Relaxed structures: Bi2WO6

In Bi2WO6, a fraction x of the Bi atoms was replaced by Sb. Every composition used one cell of 18 atoms with 4 of these sites, and the atoms and the lattice relaxed.

Bi2WO6 (C2/m), unstable to distortion according to a learned potential, relaxed in PBEsol (VASP):
{"group": "C2/m", "cell": {"a": 16.179, "b": 3.808, "c": 8.214, "beta": 101.83}, "sites": [["Bi", "4i", 0.1664, 0, 0.0719], ["Bi", "4i", 0.1798, 0, 0.6053], ["O", "4i", 0.0066, 0, 0.6855], ["O", "4i", 0.0735, 0.5, 0.1697], ["O", "4i", 0.0781, 0.5, 0.513], ["O", "4i", 0.1085, 0.5, 0.8431], ["O", "4i", 0.2323, 0, 0.3644], ["O", "4i", 0.248, 0.5, 0.1192], ["W", "4i", 0.0041, 0.5, 0.7034]]}
